Relaxed structures: InAlP2

Biaxial strain was applied to InAlP2 in the (0001) plane. Positive strain is tensile. The atoms and the rest of the lattice relaxed, so that the only stress is the imposed one.

InAlP2 (P3m1), relaxed in SCAN (VASP):
{"group": "P3m1", "cell": {"a": 3.999, "c": 6.592}, "sites": [["Al", "1a", 0, 0, 0.9992], ["In", "1b", "1/3", "2/3", 0.5033], ["P", "1a", 0, 0, 0.3574], ["P", "1b", "1/3", "2/3", 0.89]]}

InAlP2 (P3m1), -1.5% biaxial strain in the (0001) plane, relaxed in PBEsol (Quantum ESPRESSO):
{"group": "P3m1", "cell": {"a": 3.937, "c": 6.635}, "sites": [["Al", "1a", 0, 0, 0.0004], ["In", "1b", "1/3", "2/3", 0.5057], ["P", "1a", 0, 0, 0.3558], ["P", "1b", "1/3", "2/3", 0.8881]]}

InAlP2 (P3m1), -1.5% biaxial strain in the (0001) plane, relaxed in PBE (GPAW):
{"group": "P3m1", "cell": {"a": 3.978, "c": 6.701}, "sites": [["Al", "1a", 0, 0, 0.0006], ["In", "1b", "1/3", "2/3", 0.5051], ["P", "1a", 0, 0, 0.3556], ["P", "1b", "1/3", "2/3", 0.8887]]}

InAlP2 (P3m1), -1.5% biaxial strain in the (0001) plane, relaxed in SCAN (VASP):
{"group": "P3m1", "cell": {"a": 3.939, "c": 6.649}, "sites": [["Al", "1a", 0, 0, 0.0007], ["In", "1b", "1/3", "2/3", 0.5059], ["P", "1a", 0, 0, 0.3552], ["P", "1b", "1/3", "2/3", 0.8882]]}

InAlP2 (P3m1), -3% biaxial strain in the (0001) plane, relaxed in PBEsol (Quantum ESPRESSO):
{"group": "P3m1", "cell": {"a": 3.877, "c": 6.692}, "sites": [["Al", "1a", 0, 0, 0.002], ["In", "1b", "1/3", "2/3", 0.5083], ["P", "1a", 0, 0, 0.3535], ["P", "1b", "1/3", "2/3", 0.8862]]}

InAlP2 (P3m1), -3% biaxial strain in the (0001) plane, relaxed in PBE (GPAW):
{"group": "P3m1", "cell": {"a": 3.918, "c": 6.754}, "sites": [["Al", "1a", 0, 0, 0.0021], ["In", "1b", "1/3", "2/3", 0.5076], ["P", "1a", 0, 0, 0.3534], ["P", "1b", "1/3", "2/3", 0.887]]}

InAlP2 (P3m1), -3% biaxial strain in the (0001) plane, relaxed in SCAN (VASP):
{"group": "P3m1", "cell": {"a": 3.879, "c": 6.697}, "sites": [["Al", "1a", 0, 0, 0.0023], ["In", "1b", "1/3", "2/3", 0.5082], ["P", "1a", 0, 0, 0.353], ["P", "1b", "1/3", "2/3", 0.8866]]}

InAlP2 (P3m1), -4.5% biaxial strain in the (0001) plane, relaxed in PBEsol (Quantum ESPRESSO):
{"group": "P3m1", "cell": {"a": 3.817, "c": 6.751}, "sites": [["Al", "1a", 0, 0, 0.0038], ["In", "1b", "1/3", "2/3", 0.5109], ["P", "1a", 0, 0, 0.3512], ["P", "1b", "1/3", "2/3", 0.8841]]}

InAlP2 (P3m1), -4.5% biaxial strain in the (0001) plane, relaxed in PBE (GPAW):
{"group": "P3m1", "cell": {"a": 3.857, "c": 6.81}, "sites": [["Al", "1a", 0, 0, 0.0036], ["In", "1b", "1/3", "2/3", 0.5101], ["P", "1a", 0, 0, 0.3512], ["P", "1b", "1/3", "2/3", 0.8851]]}

InAlP2 (P3m1), -4.5% biaxial strain in the (0001) plane, relaxed in SCAN (VASP):
{"group": "P3m1", "cell": {"a": 3.819, "c": 6.748}, "sites": [["Al", "1a", 0, 0, 0.0038], ["In", "1b", "1/3", "2/3", 0.5107], ["P", "1a", 0, 0, 0.3508], ["P", "1b", "1/3", "2/3", 0.8848]]}

InAlP2 (P3m1), -4.5% biaxial strain in the (0001) plane, other dimensions held, relaxed in PBEsol (Quantum ESPRESSO):
{"group": "P3m1", "cell": {"a": 3.817, "c": 6.581}, "sites": [["Al", "1a", 0, 0, 0.0015], ["In", "1b", "1/3", "2/3", 0.5096], ["P", "1a", 0, 0, 0.3525], ["P", "1b", "1/3", "2/3", 0.8864]]}

InAlP2 (P3m1), -4.5% biaxial strain in the (0001) plane, other dimensions held, relaxed in PBE (GPAW):
{"group": "P3m1", "cell": {"a": 3.857, "c": 6.652}, "sites": [["Al", "1a", 0, 0, 0.0017], ["In", "1b", "1/3", "2/3", 0.509], ["P", "1a", 0, 0, 0.3524], ["P", "1b", "1/3", "2/3", 0.8869]]}

InAlP2 (P3m1), -4.5% biaxial strain in the (0001) plane, other dimensions held, relaxed in SCAN (VASP):
{"group": "P3m1", "cell": {"a": 3.819, "c": 6.592}, "sites": [["Al", "1a", 0, 0, 0.0017], ["In", "1b", "1/3", "2/3", 0.5099], ["P", "1a", 0, 0, 0.3519], ["P", "1b", "1/3", "2/3", 0.8865]]}
